Crystal record: InPSSe3 (P1)

This crystal was derived from AlPSSe3 (P1) by replacing Al by In.

Method
r2SCAN: meta-GGA DFT (VASP), gave the structure
HSE06: hybrid DFT (VASP), at the r2SCAN geometry

Computing times, on virtual CPUs of a shared Intel Xeon server
Method | k-points | One run
r2SCAN (VASP) | 5×5×5 | not given
SCAN (GPAW) | 5×5×5 | 4.8 min on 4 CPUs
r2SCAN-L (VASP) | 5×5×5 | not given
r2SCANh (VASP) | 3×3×3 | not given
HSE06 (VASP) | 3×3×3 | not given
HSE06+BSE (VASP) | 6×6×6 | not given
One run is the wall time to compute the 6-atom cell from scratch, at fixed geometry with those k-points, plus any analysis of its bands, orbitals and charges, which differs between methods. The time of a method with +BSE in its name includes its semilocal bands and screening, but not the run whose gap it borrows.

The formation energy's elemental references include orthorhombic P and the S8 molecule. The thermal expansion is from quasi-harmonic theory to first order, for the perfect crystal. Against 74 measured crystals, r2SCAN's mean coefficient was typically 10% off, and one time in ten 30% or more. PBEsol's was no worse, at 9% and 21%. The phonons were computed in supercells, with k-meshes of their own. The learned potential's expansion is only a rough guide: typically 10% off PBEsol's, and at times a third or more.

Properties
Property | r2SCAN | HSE06
Band gap (eV) | 2.07 | 2.71
Formation energy (eV/atom) | −0.399 | n/a
Volume per atom (Å³) | 27.87 | n/a
Mean linear thermal expansion coefficient at 300 K (10⁻⁶/K) | 13.8 | n/a

In r2SCAN the gap is indirect; the valence edge is mainly Se p; the conduction edge is mainly Se p and P s. The machine-learned potential PET-OMAD-S disagrees on the mean linear thermal expansion coefficient at 300 K, giving 20.8 × 10⁻⁶/K. PBEsol in the program VASP disagrees on the formation energy, giving −0.270 eV/atom. Excitons were added by the Bethe-Salpeter equation (HSE06+BSE, in VASP), on r2SCAN bands moved rigidly to the gap of HSE06. The equation's k-mesh and limited bands can put its refractive index 5% off, or 10% near the absorption edge. HSE06's gap is often 1 to 3 eV too narrow in a wide-gap crystal, and about 1 eV in a thin film, which puts the excitons too low by as much, and an index up to 15% too high. In HSE06+BSE, the mean refractive index at 589 nm is 2.87.

Stability
At 0 K, r2SCAN finds no imaginary vibration at the zone centre.

Structure
The crystal is triclinic (P1). Its primitive cell in JSON:
{"lattice_angstrom": [[5.9237, 0.0093, 0.0194], [0.0136, 6.0065, -0.0027], [2.8676, 2.9948, 4.7083]], "species": ["In", "P", "S", "Se", "Se", "Se"], "fractional": [[0.9998, 0.9954, 0.0037], [0.7569, 0.2496, 0.5086], [0.8352, 0.3535, 0.7385], [0.1209, 0.1739, 0.2559], [0.4373, 0.8842, 0.7511], [0.6287, 0.5683, 0.2606]]}